Crystal record: W15Co (Pm-3m)

This crystal was derived from Fe15Co (Pm-3m) by replacing Fe by W.

How was it computed?
PBEsol: plane-wave DFT (GPAW), gave the structure
PET-OMat-S: machine-learned potential, relaxed for itself
r2SCAN: meta-GGA DFT (VASP), at the PBEsol geometry

Computing times, on virtual CPUs of a shared server
Method | k-points | One run
PBEsol (GPAW) | 6×6×6 | 6.2 min on 8 CPUs
r2SCAN (VASP) | 6×6×6 | not given
PET-OMat-S | n/a | under 1 s on 1 CPU
One run is the wall time to compute the 16-atom cell from scratch, at fixed geometry with those k-points, plus any analysis of its bands, orbitals and charges, which differs between methods.

The density of states is a broadened average over interpolated bands, and can be 20% or more from the value at the Fermi level itself. The spins were started parallel, and another order may lie lower.

Where are the atoms?
The crystal is cubic, Pm-3m (No. 221), with a = 6.275 Å. Its sites are W 1b (1/2, 1/2, 1/2), 3c (0, 1/2, 1/2), 3d (0, 0, 1/2), 8g (0.249, 0.249, 0.249); Co 1a (0, 0, 0).

What is known of its stability?
At 0 K, PET-OMat-S finds no imaginary vibration at the zone centre. In PBEsol it is unstable against its elements.

What does the calculation predict?
Property | Method and value
Formation energy (eV/atom) | PBEsol gives 0.074, PET-OMat-S gives 0.073
Spin moment per atom (μB) | PBEsol gives 0.11, r2SCAN gives 0.13
Volume per atom (Å³) | PBEsol gives 15.44, PET-OMat-S gives 15.91
Bulk modulus (GPa) | PET-OMat-S gives 281
Density of states within 0.4 eV of E_F (states/eV per atom) | PBEsol gives 0.63, r2SCAN gives 0.50

It has no band gap in PBEsol, and the states at the Fermi level are mainly W d.